Relaxed structures: Ta3Nb3CN5

Biaxial strain was applied to Ta3Nb3CN5 in the (001) plane. Positive strain is tensile. Indices refer to the conventional cell of the ordered crystal (Cm). The atoms and the rest of the lattice relaxed, so that the only stress is the imposed one.

Ta3Nb3CN5 (Cm), -1.6% biaxial strain in the (001) plane, relaxed in PBEsol (VASP):
{"group": "Cm", "cell": {"a": 11.937, "b": 2.926, "c": 7.588, "beta": 111.3}, "sites": [["C", "2a", 0.4998, 0, 0.4998], ["N", "2a", 0.1668, 0.5, 0.3329], ["N", "2a", 0.1685, 0, 0.835], ["N", "2a", 0.3319, 0.5, 0.1646], ["N", "2a", 0.3335, 0, 0.6688], ["N", "2a", 0.4993, 0.5, 0.9987], ["Nb", "2a", 0.0284, 0.5, 0.8049], ["Nb", "2a", 0.1927, 0, 0.1378], ["Nb", "2a", 0.4721, 0, 0.195], ["Ta", "2a", 0.1379, 0, 0.5293], ["Ta", "2a", 0.3074, 0.5, 0.8637], ["Ta", "2a", 0.3617, 0.5, 0.4695]]}

Ta3Nb3CN5 (Cm), -0.8% biaxial strain in the (001) plane, relaxed in PBEsol (VASP):
{"group": "Cm", "cell": {"a": 12.034, "b": 2.95, "c": 7.559, "beta": 111.56}, "sites": [["C", "2a", 0.4998, 0, 0.4999], ["N", "2a", 0.1668, 0.5, 0.333], ["N", "2a", 0.1686, 0, 0.8351], ["N", "2a", 0.3319, 0.5, 0.1646], ["N", "2a", 0.3335, 0, 0.6687], ["N", "2a", 0.4993, 0.5, 0.9987], ["Nb", "2a", 0.0287, 0.5, 0.8054], ["Nb", "2a", 0.193, 0, 0.1383], ["Nb", "2a", 0.4718, 0, 0.1945], ["Ta", "2a", 0.1375, 0, 0.529], ["Ta", "2a", 0.3071, 0.5, 0.8632], ["Ta", "2a", 0.362, 0.5, 0.4697]]}

Ta3Nb3CN5 (Cm), +0.8% biaxial strain in the (001) plane, relaxed in PBEsol (VASP):
{"group": "Cm", "cell": {"a": 12.228, "b": 2.998, "c": 7.503, "beta": 112.01}, "sites": [["C", "2a", 0.4998, 0, 0.4999], ["N", "2a", 0.1669, 0.5, 0.3331], ["N", "2a", 0.1689, 0, 0.8352], ["N", "2a", 0.3318, 0.5, 0.1644], ["N", "2a", 0.3335, 0, 0.6686], ["N", "2a", 0.4991, 0.5, 0.9986], ["Nb", "2a", 0.0292, 0.5, 0.8066], ["Nb", "2a", 0.1934, 0, 0.1394], ["Nb", "2a", 0.4713, 0, 0.1934], ["Ta", "2a", 0.1369, 0, 0.5283], ["Ta", "2a", 0.3066, 0.5, 0.8621], ["Ta", "2a", 0.3627, 0.5, 0.4704]]}

Ta3Nb3CN5 (Cm), +1.6% biaxial strain in the (001) plane, relaxed in PBEsol (VASP):
{"group": "Cm", "cell": {"a": 12.325, "b": 3.022, "c": 7.475, "beta": 112.21}, "sites": [["C", "2a", 0.4998, 0, 0.4999], ["N", "2a", 0.1669, 0.5, 0.3333], ["N", "2a", 0.169, 0, 0.8353], ["N", "2a", 0.3317, 0.5, 0.1644], ["N", "2a", 0.3334, 0, 0.6684], ["N", "2a", 0.499, 0.5, 0.9985], ["Nb", "2a", 0.0293, 0.5, 0.8071], ["Nb", "2a", 0.1936, 0, 0.1399], ["Nb", "2a", 0.4712, 0, 0.1929], ["Ta", "2a", 0.1366, 0, 0.5281], ["Ta", "2a", 0.3064, 0.5, 0.8616], ["Ta", "2a", 0.363, 0.5, 0.4706]]}

Ta3Nb3CN5 (Cm), +1.6% biaxial strain in the (001) plane, other dimensions held, relaxed in PBEsol (VASP):
{"group": "Cm", "cell": {"a": 12.325, "b": 3.022, "c": 7.547, "beta": 112.11}, "sites": [["C", "2a", 0.4998, 0, 0.4999], ["N", "2a", 0.167, 0.5, 0.3333], ["N", "2a", 0.169, 0, 0.8353], ["N", "2a", 0.3317, 0.5, 0.1643], ["N", "2a", 0.3334, 0, 0.6686], ["N", "2a", 0.499, 0.5, 0.9984], ["Nb", "2a", 0.0291, 0.5, 0.8066], ["Nb", "2a", 0.1934, 0, 0.1395], ["Nb", "2a", 0.4713, 0, 0.1933], ["Ta", "2a", 0.1368, 0, 0.5284], ["Ta", "2a", 0.3067, 0.5, 0.8621], ["Ta", "2a", 0.3628, 0.5, 0.4703]]}
